Relaxed structures: CuSbS2

The amount of C in CuSbS2 was varied, by putting it in place of one S atom (3-fold site) in cells of 32 and 16 atoms. In each cell the atoms and the lattice relaxed.

C substituting for S (3-fold site) in CuSbS2 (Pnma), 6.25% C, relaxed in r2SCAN (doubtful: the cells may differ in a second way, such as a distortion that only some of them made, so their differences needn't come from the stated change):
32
Lattice="-6.0593 3.7527 -0.0348 6.0618 3.7567 0.0156 -0.0596 -3.7185 -14.4871" pbc="T T T"
Sb 1.441 0.883 -13.612
Sb -4.515 0.861 -13.512
C -0.67 0.795 -13.276
S 5.263 0.842 -12.825
Cu -1.463 2.327 -12.406
Cu -1.475 -0.629 -12.117
S 2.313 -0.981 -11.966
S 2.266 2.775 -11.905
S -0.747 -0.898 -9.914
S -0.808 2.757 -9.946
Cu 1.536 -0.967 -9.831
Cu 1.468 2.825 -9.786
S -3.812 0.936 -8.707
S 2.246 0.93 -8.734
Sb -1.402 0.942 -8.262
Sb 4.631 0.922 -8.293
Sb -4.703 2.831 -6.293
Sb 1.34 2.829 -6.267
S -2.324 2.848 -5.79
S 3.728 2.804 -5.796
Cu -1.601 0.927 -4.739
Cu -1.594 4.722 -4.671
S 0.683 0.955 -4.625
S 0.685 4.71 -4.636
S -2.318 1.109 -2.613
Cu 1.503 0.958 -2.48
Cu 1.5 4.721 -2.478
S -2.301 4.806 -2.51
S 0.684 6.613 -1.468
S 0.751 2.836 -1.404
Sb 4.313 3.08 -1.062
Sb -1.473 3.335 -0.41

C substituting for S (3-fold site) in CuSbS2 (Pnma), 6.25% C, relaxed in PBEsol (doubtful: the cells may differ in a second way, such as a distortion that only some of them made, so their differences needn't come from the stated change):
32
Lattice="-5.989 3.7137 -0.0199 5.9897 3.7148 0.0161 -0.0426 -3.707 -14.0855" pbc="T T T"
Sb 1.451 0.889 -13.276
Sb -4.426 0.88 -13.221
C -0.667 0.791 -12.915
S 5.182 0.839 -12.52
Cu -1.42 2.295 -11.982
Cu -1.458 -0.62 -11.759
S 2.311 -0.975 -11.616
S 2.259 2.748 -11.569
S -0.795 2.718 -9.669
S -0.726 -0.912 -9.612
Cu 1.523 -0.976 -9.517
Cu 1.448 2.776 -9.482
S -3.758 0.902 -8.406
S 2.213 0.905 -8.427
Sb -1.321 0.917 -7.923
Sb 4.63 0.887 -7.94
Sb -4.683 2.761 -6.222
Sb 1.296 2.764 -6.199
S -2.273 2.793 -5.68
S 3.718 2.755 -5.699
Cu -1.571 0.896 -4.615
Cu -1.536 4.647 -4.578
S 0.681 0.9 -4.524
S 0.707 4.621 -4.505
S -2.272 1.13 -2.504
S -2.283 4.773 -2.462
Cu 1.482 0.906 -2.422
Cu 1.496 4.648 -2.376
S 0.733 2.764 -1.363
S 0.68 6.514 -1.354
Sb 4.226 3.044 -0.891
Sb -1.53 3.272 -0.424

C substituting for S (3-fold site) in CuSbS2 (Pnma), 6.25% C, relaxed in HSE06 (doubtful: the cells may differ in a second way, such as a distortion that only some of them made, so their differences needn't come from the stated change):
32
Lattice="-6.0609 3.7802 -0.0014 6.0532 3.768 0.0281 -0.0296 -3.8263 -14.5076" pbc="T T T"
Sb 1.481 0.737 -13.646
Sb -4.529 0.712 -13.512
C -0.65 0.703 -13.384
S 5.239 0.719 -12.928
Cu -1.58 2.198 -12.594
Cu -1.592 -0.451 -12.065
S 2.25 -1.093 -12.01
S 2.204 2.688 -11.887
S -0.795 -0.905 -9.869
Cu 1.529 -0.996 -9.809
S -0.875 2.795 -9.822
Cu 1.433 2.823 -9.72
S -3.8 0.925 -8.602
S 2.241 0.906 -8.635
Sb -1.395 0.937 -8.202
Sb 4.624 0.919 -8.232
Sb -4.676 2.813 -6.294
Sb 1.361 2.8 -6.266
S -2.301 2.819 -5.811
S 3.733 2.77 -5.801
Cu -1.561 0.889 -4.732
S 0.76 0.909 -4.654
S 0.746 4.689 -4.651
Cu -1.569 4.693 -4.649
S -2.223 1.086 -2.553
Cu 1.559 0.931 -2.479
Cu 1.566 4.728 -2.491
S -2.218 4.789 -2.415
S 0.715 6.618 -1.385
S 0.823 2.844 -1.324
Sb 4.381 3.047 -1.018
Sb -1.427 3.272 -0.469

C substituting for S (3-fold site) in CuSbS2 (Pnma), 12.5% C, relaxed in r2SCAN (doubtful: the cells may differ in a second way, such as a distortion that only some of them made, so their differences needn't come from the stated change):
16
Lattice="0 -3.6662 0 -6.0572 0 -0.0464 -0.11 0 -14.4323" pbc="T T T"
Sb -4.752 -2.75 -13.468
C -0.804 -2.75 -12.956
Cu -1.309 -0.917 -12.303
S -3.766 -0.917 -11.939
S -0.784 -0.917 -10.029
Cu -4.586 -0.917 -9.853
S -3.832 -2.75 -8.717
Sb -1.442 -2.75 -8.335
Sb -4.724 -0.917 -6.258
S -2.337 -0.917 -5.773
S -5.39 -2.75 -4.602
Cu -1.621 -2.75 -4.602
Cu -4.576 -2.75 -2.472
S -2.333 -2.75 -2.453
S -5.4 -0.917 -1.418
Sb -1.681 -0.917 -0.652

C substituting for S (3-fold site) in CuSbS2 (Pnma), 12.5% C, relaxed in PBEsol (doubtful: the cells may differ in a second way, such as a distortion that only some of them made, so their differences needn't come from the stated change):
16
Lattice="0 -3.6237 0 -5.9801 0 -0.0464 -0.1114 0 -14.0801" pbc="T T T"
Sb -4.7 -2.718 -13.214
C -0.848 -2.718 -12.705
Cu -1.335 -0.906 -11.966
S -3.714 -0.906 -11.642
S -0.77 -0.906 -9.745
Cu -4.522 -0.906 -9.578
S -3.784 -2.718 -8.443
Sb -1.364 -2.718 -7.994
Sb -4.703 -0.906 -6.222
S -2.279 -0.906 -5.711
S -5.301 -2.718 -4.512
Cu -1.571 -2.718 -4.538
Cu -4.507 -2.718 -2.408
S -2.292 -2.718 -2.42
S -5.329 -0.906 -1.36
Sb -1.712 -0.906 -0.557
